Relaxed structures: Ta4Pd

In Ta4Pd, every Pd atom was replaced by Ni, Ir or Au. Each began in the structure of Ta4Pd, and the atoms and the lattice relaxed within its symmetry.

Ta4Pd (I4/m), relaxed in HISS:
{"group": "I4/m", "cell": {"a": 7.185, "c": 3.371}, "sites": [["Pd", "2a", 0, 0, 0], ["Ta", "8h", 0.0991, 0.3034, 0.5]]}

Ta4Ni (I4/m), relaxed in PBEsol:
{"group": "I4/m", "cell": {"a": 7.057, "c": 3.285}, "sites": [["Ni", "2a", 0, 0, 0], ["Ta", "8h", 0.0935, 0.2948, 0.5]]}

Ta4Ni (I4/m), relaxed in HSE06:
{"group": "I4/m", "cell": {"a": 7.125, "c": 3.295}, "sites": [["Ni", "2a", 0, 0, 0], ["Ta", "8h", 0.0928, 0.7044, 0.5]]}

Ta4Ni (I4/m), relaxed in HISS:
{"group": "I4/m", "cell": {"a": 7.119, "c": 3.291}, "sites": [["Ni", "2a", 0, 0, 0], ["Ta", "8h", 0.0917, 0.2948, 0.5]]}

Ta4Ir (I4/m), relaxed in PBEsol:
{"group": "I4/m", "cell": {"a": 7.131, "c": 3.305}, "sites": [["Ir", "2a", 0, 0, 0], ["Ta", "8h", 0.0996, 0.2982, 0.5]]}

Ta4Ir (I4/m), relaxed in HSE06:
{"group": "I4/m", "cell": {"a": 7.176, "c": 3.314}, "sites": [["Ir", "2a", 0, 0, 0], ["Ta", "8h", 0.0986, 0.2977, 0.5]]}

Ta4Ir (I4/m), relaxed in HISS:
{"group": "I4/m", "cell": {"a": 7.177, "c": 3.298}, "sites": [["Ir", "2a", 0, 0, 0], ["Ta", "8h", 0.0979, 0.7027, 0.5]]}

Ta4Au (I4/m), relaxed in PBEsol:
{"group": "I4/m", "cell": {"a": 7.102, "c": 3.474}, "sites": [["Au", "2a", 0, 0, 0], ["Ta", "8h", 0.1024, 0.6934, 0.5]]}

Ta4Au (I4/m), relaxed in HSE06:
{"group": "I4/m", "cell": {"a": 7.164, "c": 3.488}, "sites": [["Au", "2a", 0, 0, 0], ["Ta", "8h", 0.1023, 0.3075, 0.5]]}

Ta4Au (I4/m), relaxed in HISS:
{"group": "I4/m", "cell": {"a": 7.15, "c": 3.489}, "sites": [["Au", "2a", 0, 0, 0], ["Ta", "8h", 0.1028, 0.3073, 0.5]]}

Ta4Ni (I4/m), held on the lattice of Ta4Pd, relaxed in r2SCAN:
{"group": "I4/m", "cell": {"a": 7.176, "c": 3.384}, "sites": [["Ni", "2a", 0, 0, 0], ["Ta", "8h", 0.0942, 0.704, 0.5]]}

Ta4Ni (I4/m), held on the lattice of Ta4Pd, relaxed in PBEsol:
{"group": "I4/m", "cell": {"a": 7.126, "c": 3.366}, "sites": [["Ni", "2a", 0, 0, 0], ["Ta", "8h", 0.0939, 0.2959, 0.5]]}

Ta4Ni (I4/m), held on the lattice of Ta4Pd, relaxed in HSE06:
{"group": "I4/m", "cell": {"a": 7.181, "c": 3.385}, "sites": [["Ni", "2a", 0, 0, 0], ["Ta", "8h", 0.093, 0.2969, 0.5]]}

Ta4Ni (I4/m), held on the lattice of Ta4Pd, relaxed in HISS:
{"group": "I4/m", "cell": {"a": 7.185, "c": 3.371}, "sites": [["Ni", "2a", 0, 0, 0], ["Ta", "8h", 0.0917, 0.7041, 0.5]]}
